Relaxed structures: Mo3Al2C

The amount of Pt in Mo3Al2C was varied, by putting it in place of one Al atom in cells of 48 and 24 atoms. In each cell the atoms and the lattice relaxed.

Mo3Al2C (P4132), relaxed in r2SCAN+SOC:
{"group": "P4_132", "cell": {"a": 6.853}, "sites": [["Al", "8c", 0.0668, 0.0668, 0.0668], ["C", "4a", 0.125, 0.625, 0.875], ["Mo", "12d", 0.0485, 0.875, 0.7015]]}

Pt substituting for Al in Mo3Al2C (P4132), 6.25% Pt, relaxed in r2SCAN (doubtful: the cells may differ in a second way, such as a distortion that only some of them made, so their differences needn't come from the stated change):
{"group": "R3", "cell": {"a": 9.698, "c": 23.751}, "sites": [["Al", "3a", 0, 0, 0.1593], ["Al", "3a", 0, 0, 0.4688], ["Al", "3a", 0, 0, 0.6603], ["Al", "9b", 0.0456, 0.4537, 0.1143], ["Al", "9b", 0.0568, 0.464, 0.6155], ["Al", "9b", 0.1177, 0.3777, 0.3449], ["Al", "9b", 0.1203, 0.3791, 0.8466], ["C", "3a", 0, 0, 0.3113], ["C", "3a", 0, 0, 0.8121], ["C", "9b", 0.004, 0.7521, 0.0583], ["C", "9b", 0.0044, 0.7551, 0.558], ["Mo", "9b", 0.012, 0.5844, 0.8109], ["Mo", "9b", 0.0165, 0.5886, 0.3112], ["Mo", "9b", 0.0497, 0.8586, 0.2545], ["Mo", "9b", 0.0573, 0.8654, 0.7556], ["Mo", "9b", 0.165, 0.4896, 0.233], ["Mo", "9b", 0.168, 0.4908, 0.7318], ["Mo", "9b", 0.192, 0.1353, 0.3704], ["Mo", "9b", 0.196, 0.1348, 0.8682], ["Pt", "3a", 0, 0, 0.9682]]}

Pt substituting for Al in Mo3Al2C (P4132), 6.25% Pt, relaxed in PBEsol (doubtful: the cells may differ in a second way, such as a distortion that only some of them made, so their differences needn't come from the stated change):
{"group": "R3", "cell": {"a": 9.651, "c": 23.642}, "sites": [["Al", "3a", 0, 0, 0.159], ["Al", "3a", 0, 0, 0.4691], ["Al", "3a", 0, 0, 0.6602], ["Al", "9b", 0.0452, 0.4545, 0.1144], ["Al", "9b", 0.0554, 0.464, 0.6156], ["Al", "9b", 0.1183, 0.3769, 0.3447], ["Al", "9b", 0.1206, 0.3785, 0.8465], ["C", "3a", 0, 0, 0.3113], ["C", "3a", 0, 0, 0.8122], ["C", "9b", 0.0036, 0.7517, 0.0587], ["C", "9b", 0.0039, 0.7545, 0.5584], ["Mo", "9b", 0.0114, 0.5844, 0.811], ["Mo", "9b", 0.0151, 0.5877, 0.3113], ["Mo", "9b", 0.0501, 0.8587, 0.2545], ["Mo", "9b", 0.0574, 0.8653, 0.7556], ["Mo", "9b", 0.1645, 0.4901, 0.2327], ["Mo", "9b", 0.1672, 0.4913, 0.7314], ["Mo", "9b", 0.1922, 0.1346, 0.3701], ["Mo", "9b", 0.1958, 0.1347, 0.8683], ["Pt", "3a", 0, 0, 0.9682]]}

Pt substituting for Al in Mo3Al2C (P4132), 6.25% Pt, relaxed in r2SCAN+SOC (doubtful: the cells may differ in a second way, such as a distortion that only some of them made, so their differences needn't come from the stated change):
{"group": "R3", "cell": {"a": 9.698, "c": 23.749}, "sites": [["Al", "3a", 0, 0, 0.1593], ["Al", "3a", 0, 0, 0.4687], ["Al", "3a", 0, 0, 0.6602], ["Al", "9b", 0.0456, 0.4536, 0.1144], ["Al", "9b", 0.0566, 0.464, 0.6156], ["Al", "9b", 0.1178, 0.3777, 0.3449], ["Al", "9b", 0.1204, 0.3791, 0.8466], ["C", "3a", 0, 0, 0.3113], ["C", "3a", 0, 0, 0.8121], ["C", "9b", 0.0041, 0.7521, 0.0583], ["C", "9b", 0.0043, 0.7551, 0.558], ["Mo", "9b", 0.0121, 0.5844, 0.8109], ["Mo", "9b", 0.0162, 0.5882, 0.3112], ["Mo", "9b", 0.0497, 0.8586, 0.2545], ["Mo", "9b", 0.0568, 0.865, 0.7555], ["Mo", "9b", 0.1649, 0.4896, 0.2329], ["Mo", "9b", 0.168, 0.4908, 0.7317], ["Mo", "9b", 0.192, 0.1353, 0.3705], ["Mo", "9b", 0.1959, 0.1349, 0.8683], ["Pt", "3a", 0, 0, 0.9681]]}

Pt substituting for Al in Mo3Al2C (P4132), 6.25% Pt, relaxed in HSE06 (doubtful: the cells may differ in a second way, such as a distortion that only some of them made, so their differences needn't come from the stated change):
{"group": "R3", "cell": {"a": 9.653, "c": 23.624}, "sites": [["Al", "3a", 0, 0, 0.1593], ["Al", "3a", 0, 0, 0.4704], ["Al", "3a", 0, 0, 0.6605], ["Al", "9b", 0.0458, 0.4543, 0.1146], ["Al", "9b", 0.058, 0.4652, 0.6157], ["Al", "9b", 0.1174, 0.3774, 0.3449], ["Al", "9b", 0.1193, 0.3796, 0.8469], ["C", "3a", 0, 0, 0.3107], ["C", "3a", 0, 0, 0.8118], ["C", "9b", 0.0039, 0.7523, 0.0577], ["C", "9b", 0.006, 0.7575, 0.557], ["Mo", "9b", 0.0131, 0.5855, 0.8103], ["Mo", "9b", 0.0175, 0.5885, 0.3108], ["Mo", "9b", 0.0447, 0.8536, 0.2541], ["Mo", "9b", 0.058, 0.8657, 0.7554], ["Mo", "9b", 0.1666, 0.4888, 0.2344], ["Mo", "9b", 0.1686, 0.4907, 0.7322], ["Mo", "9b", 0.1908, 0.1374, 0.3708], ["Mo", "9b", 0.1955, 0.1365, 0.868], ["Pt", "3a", 0, 0, 0.9685]]}

Pt substituting for Al in Mo3Al2C (P4132), 12.5% Pt, relaxed in r2SCAN (doubtful: the cells may differ in a second way, such as a distortion that only some of them made, so their differences needn't come from the stated change):
{"group": "R3", "cell": {"a": 9.696, "c": 11.891}, "sites": [["Al", "3a", 0, 0, 0.6801], ["Al", "9b", 0.0571, 0.5948, 0.7693], ["Al", "9b", 0.1175, 0.739, 0.3076], ["C", "3a", 0, 0, 0.3777], ["C", "9b", 0.0047, 0.2506, 0.8838], ["Mo", "9b", 0.0167, 0.4275, 0.3774], ["Mo", "9b", 0.0497, 0.1908, 0.4899], ["Mo", "9b", 0.1676, 0.6773, 0.5347], ["Mo", "9b", 0.1955, 0.0586, 0.2636], ["Pt", "3a", 0, 0, 0.0632]]}

Pt substituting for Al in Mo3Al2C (P4132), 12.5% Pt, relaxed in PBEsol (doubtful: the cells may differ in a second way, such as a distortion that only some of them made, so their differences needn't come from the stated change):
{"group": "R3", "cell": {"a": 9.649, "c": 11.832}, "sites": [["Al", "3a", 0, 0, 0.6806], ["Al", "9b", 0.0556, 0.5932, 0.7691], ["Al", "9b", 0.1182, 0.7403, 0.308], ["C", "3a", 0, 0, 0.3775], ["C", "9b", 0.0043, 0.2507, 0.8832], ["Mo", "9b", 0.0152, 0.427, 0.3773], ["Mo", "9b", 0.05, 0.1912, 0.4898], ["Mo", "9b", 0.1668, 0.676, 0.5357], ["Mo", "9b", 0.1952, 0.0591, 0.2633], ["Pt", "3a", 0, 0, 0.063]]}

Pt substituting for Al in Mo3Al2C (P4132), 12.5% Pt, relaxed in r2SCAN+SOC (doubtful: the cells may differ in a second way, such as a distortion that only some of them made, so their differences needn't come from the stated change):
{"group": "R3", "cell": {"a": 9.695, "c": 11.888}, "sites": [["Al", "3a", 0, 0, 0.6802], ["Al", "9b", 0.0568, 0.5946, 0.7693], ["Al", "9b", 0.1177, 0.7392, 0.3077], ["C", "3a", 0, 0, 0.3776], ["C", "9b", 0.0047, 0.2507, 0.8837], ["Mo", "9b", 0.0163, 0.4274, 0.3774], ["Mo", "9b", 0.0501, 0.1909, 0.4897], ["Mo", "9b", 0.1675, 0.6772, 0.5351], ["Mo", "9b", 0.1955, 0.059, 0.2634], ["Pt", "3a", 0, 0, 0.0634]]}

Pt substituting for Al in Mo3Al2C (P4132), 12.5% Pt, relaxed in HSE06 (doubtful: the cells may differ in a second way, such as a distortion that only some of them made, so their differences needn't come from the stated change):
{"group": "R3", "cell": {"a": 9.658, "c": 11.826}, "sites": [["Al", "3a", 0, 0, 0.6793], ["Al", "9b", 0.0595, 0.5962, 0.7688], ["Al", "9b", 0.1166, 0.7366, 0.3066], ["C", "3a", 0, 0, 0.3797], ["C", "9b", 0.0056, 0.2493, 0.885], ["Mo", "9b", 0.018, 0.4291, 0.3779], ["Mo", "9b", 0.0399, 0.19, 0.4906], ["Mo", "9b", 0.1683, 0.6783, 0.5336], ["Mo", "9b", 0.1903, 0.4727, 0.9305], ["Pt", "3a", 0, 0, 0.0622]]}
